Relaxed structures: Sn4SeTe3

One point defect at a time was put into Sn4SeTe3: Se vacancy; Se-on-Te antisite (site 2 of 2). The perfect cell has 32 atoms. Its lattice was held, and the atoms relaxed.

Sn4SeTe3 (Cmmm), relaxed in LDA (our DFT code):
{"group": "Cmmm", "cell": {"a": 8.691, "b": 12.304, "c": 4.35}, "sites": [["Se", "2d", 0, 0, 0.5], ["Sn", "4g", 0.2385, 0, 0], ["Sn", "4j", 0, 0.2439, 0.5], ["Te", "2c", 0, 0.5, 0.5], ["Te", "4e", 0.25, 0.25, 0]]}

Sn4SeTe3 (Cmmm), relaxed in SG4 (VASP):
{"group": "Cmmm", "cell": {"a": 8.725, "b": 12.347, "c": 4.366}, "sites": [["Se", "2d", 0, 0, 0.5], ["Sn", "4g", 0.2383, 0, 0], ["Sn", "4j", 0, 0.2437, 0.5], ["Te", "2c", 0, 0.5, 0.5], ["Te", "4e", 0.25, 0.25, 0]]}

Sn4SeTe3 (Cmmm), relaxed in r2SCAN+SOC (our DFT code):
{"group": "Cmmm", "cell": {"a": 8.881, "b": 12.567, "c": 4.444}, "sites": [["Se", "2d", 0, 0, 0.5], ["Sn", "4g", 0.239, 0, 0], ["Sn", "4j", 0, 0.2442, 0.5], ["Te", "2c", 0, 0.5, 0.5], ["Te", "4e", 0.25, 0.25, 0]]}

A neutral Se vacancy in Sn4SeTe3 (Cmmm), 32-atom cell, relaxed in r2SCAN (our DFT code):
{"group": "Fmmm", "cell": {"a": 8.889, "b": 17.767, "c": 25.138}, "sites": [["Se", "4b", 0, 0, 0.5], ["Se", "8c", 0, 0.25, 0.25], ["Sn", "8i", 0, 0, 0.1006], ["Sn", "8i", 0, 0, 0.3715], ["Sn", "16k", 0.25, 0.129, 0.25], ["Sn", "16m", 0, 0.2494, 0.1292], ["Sn", "16o", 0.2364, 0.1196, 0.5], ["Te", "8h", 0, 0.2492, 0.5], ["Te", "8i", 0, 0, 0.2486], ["Te", "32p", 0.2463, 0.124, 0.1248]]}

A neutral Se vacancy in Sn4SeTe3 (Cmmm), 32-atom cell, relaxed in PBEsol (VASP):
{"group": "Fmmm", "cell": {"a": 8.774, "b": 17.54, "c": 24.816}, "sites": [["Se", "4b", 0, 0, 0.5], ["Se", "8c", 0, 0.25, 0.25], ["Sn", "8i", 0, 0, 0.0804], ["Sn", "8i", 0, 0, 0.3723], ["Sn", "16k", 0.25, 0.1288, 0.25], ["Sn", "16m", 0, 0.2477, 0.3709], ["Sn", "16o", 0.241, 0.119, 0.5], ["Te", "8h", 0, 0.2475, 0.5], ["Te", "8i", 0, 0, 0.2489], ["Te", "32p", 0.2416, 0.1227, 0.1242]]}

A neutral Se vacancy in Sn4SeTe3 (Cmmm), 32-atom cell, relaxed in LDA (our DFT code):
{"group": "Fmmm", "cell": {"a": 8.7, "b": 17.383, "c": 24.609}, "sites": [["Se", "4b", 0, 0, 0.5], ["Se", "8c", 0, 0.25, 0.25], ["Sn", "8i", 0, 0, 0.1088], ["Sn", "8i", 0, 0, 0.3734], ["Sn", "16k", 0.25, 0.1301, 0.25], ["Sn", "16m", 0, 0.2497, 0.1289], ["Sn", "16o", 0.2461, 0.1177, 0.5], ["Te", "8h", 0, 0.2464, 0.5], ["Te", "8i", 0, 0, 0.2455], ["Te", "32p", 0.2488, 0.1246, 0.125]]}

A neutral Se vacancy in Sn4SeTe3 (Cmmm), 32-atom cell, relaxed in SG4 (VASP):
{"group": "Fmmm", "cell": {"a": 8.732, "b": 17.45, "c": 24.695}, "sites": [["Se", "4b", 0, 0, 0.5], ["Se", "8c", 0, 0.25, 0.25], ["Sn", "8i", 0, 0, 0.1046], ["Sn", "8i", 0, 0, 0.3728], ["Sn", "16k", 0.25, 0.13, 0.25], ["Sn", "16m", 0, 0.25, 0.3712], ["Sn", "16o", 0.247, 0.1172, 0.5], ["Te", "8h", 0, 0.2463, 0.5], ["Te", "8i", 0, 0, 0.2449], ["Te", "32p", 0.248, 0.1244, 0.125]]}

A neutral Se vacancy in Sn4SeTe3 (Cmmm), 32-atom cell, relaxed in r2SCAN+SOC (our DFT code):
{"group": "Fmmm", "cell": {"a": 8.887, "b": 17.762, "c": 25.134}, "sites": [["Se", "4b", 0, 0, 0.5], ["Se", "8c", 0, 0.25, 0.25], ["Sn", "8i", 0, 0, 0.1021], ["Sn", "8i", 0, 0, 0.3713], ["Sn", "16k", 0.25, 0.1292, 0.25], ["Sn", "16m", 0, 0.2493, 0.1293], ["Sn", "16o", 0.2373, 0.1192, 0.5], ["Te", "8h", 0, 0.2483, 0.5], ["Te", "8i", 0, 0, 0.248], ["Te", "32p", 0.2467, 0.1241, 0.1249]]}

A neutral Se-on-Te antisite (site 2 of 2) in Sn4SeTe3 (Cmmm), 32-atom cell, relaxed in r2SCAN (our DFT code):
{"group": "C2/m", "cell": {"a": 17.767, "b": 8.889, "c": 15.391, "beta": 125.25}, "sites": [["Se", "2c", 0, 0, 0.5], ["Se", "8j", 0.003, 0.2497, 0.2479], ["Sn", "4i", 0.112, 0.5, 0.2505], ["Sn", "4i", 0.1129, 0, 0.2502], ["Sn", "4i", 0.1227, 0, 0.7419], ["Sn", "4i", 0.1282, 0.5, 0.7512], ["Sn", "8j", 0.1205, 0.2503, 0.9908], ["Sn", "8j", 0.1208, 0.2422, 0.4973], ["Te", "2a", 0, 0, 0], ["Te", "2b", 0, 0.5, 0], ["Te", "2d", 0, 0.5, 0.5], ["Te", "4i", 0.2455, 0.5, 0.5], ["Te", "4i", 0.2474, 0, 0.9954], ["Te", "8j", 0.2471, 0.2496, 0.7484]]}

A neutral Se-on-Te antisite (site 2 of 2) in Sn4SeTe3 (Cmmm), 32-atom cell, relaxed in PBEsol (VASP):
{"group": "C2/m", "cell": {"a": 17.54, "b": 8.774, "c": 15.195, "beta": 125.25}, "sites": [["Se", "2a", 0, 0, 0], ["Se", "8j", 0.0002, 0.2499, 0.7505], ["Sn", "4i", 0.1158, 0, 0.2419], ["Sn", "4i", 0.1185, 0.5, 0.7505], ["Sn", "4i", 0.1197, 0, 0.7507], ["Sn", "4i", 0.1205, 0.5, 0.2513], ["Sn", "8j", 0.1194, 0.2411, 0.9948], ["Sn", "8j", 0.1218, 0.2501, 0.4932], ["Te", "2b", 0, 0.5, 0], ["Te", "2c", 0, 0, 0.5], ["Te", "2d", 0, 0.5, 0.5], ["Te", "4i", 0.2449, 0.5, 0.9998], ["Te", "4i", 0.2474, 0, 0.4951], ["Te", "8j", 0.2499, 0.2503, 0.7499]]}

A neutral Se-on-Te antisite (site 2 of 2) in Sn4SeTe3 (Cmmm), 32-atom cell, relaxed in LDA (our DFT code):
{"group": "C2/m", "cell": {"a": 17.383, "b": 8.7, "c": 15.064, "beta": 125.24}, "sites": [["Se", "2c", 0, 0, 0.5], ["Se", "8j", 0.0002, 0.2499, 0.2505], ["Sn", "4i", 0.1158, 0, 0.7418], ["Sn", "4i", 0.1184, 0.5, 0.2505], ["Sn", "4i", 0.1196, 0, 0.2507], ["Sn", "4i", 0.1205, 0.5, 0.7514], ["Sn", "8j", 0.1193, 0.2412, 0.4947], ["Sn", "8j", 0.1219, 0.2501, 0.9933], ["Te", "2a", 0, 0, 0], ["Te", "2b", 0, 0.5, 0], ["Te", "2d", 0, 0.5, 0.5], ["Te", "4i", 0.245, 0.5, 0.4998], ["Te", "4i", 0.2474, 0, 0.9951], ["Te", "8j", 0.2499, 0.2503, 0.25]]}

A neutral Se-on-Te antisite (site 2 of 2) in Sn4SeTe3 (Cmmm), 32-atom cell, relaxed in SG4 (VASP):
{"group": "C2/m", "cell": {"a": 17.45, "b": 8.732, "c": 15.119, "beta": 125.25}, "sites": [["Se", "2c", 0, 0, 0.5], ["Se", "8j", 0.0001, 0.25, 0.2505], ["Sn", "4i", 0.1157, 0, 0.7417], ["Sn", "4i", 0.1183, 0.5, 0.2504], ["Sn", "4i", 0.1193, 0, 0.2507], ["Sn", "4i", 0.1205, 0.5, 0.7515], ["Sn", "8j", 0.1192, 0.2406, 0.4945], ["Sn", "8j", 0.1219, 0.2502, 0.9933], ["Te", "2a", 0, 0, 0], ["Te", "2b", 0, 0.5, 0], ["Te", "2d", 0, 0.5, 0.5], ["Te", "4i", 0.2446, 0.5, 0.4998], ["Te", "4i", 0.2472, 0, 0.9949], ["Te", "8j", 0.2497, 0.2502, 0.2499]]}

A neutral Se-on-Te antisite (site 2 of 2) in Sn4SeTe3 (Cmmm), 32-atom cell, relaxed in r2SCAN+SOC (our DFT code):
{"group": "C2/m", "cell": {"a": 17.762, "b": 8.887, "c": 15.388, "beta": 125.25}, "sites": [["Se", "2c", 0, 0, 0.5], ["Se", "8j", 0.003, 0.2497, 0.2479], ["Sn", "4i", 0.1117, 0.5, 0.2505], ["Sn", "4i", 0.1129, 0, 0.2502], ["Sn", "4i", 0.1226, 0, 0.7418], ["Sn", "4i", 0.1283, 0.5, 0.7512], ["Sn", "8j", 0.1205, 0.2503, 0.9907], ["Sn", "8j", 0.1208, 0.2422, 0.4974], ["Te", "2a", 0, 0, 0], ["Te", "2b", 0, 0.5, 0], ["Te", "2d", 0, 0.5, 0.5], ["Te", "4i", 0.2455, 0.5, 0.5], ["Te", "4i", 0.2475, 0, 0.9954], ["Te", "8j", 0.2471, 0.2494, 0.7484]]}
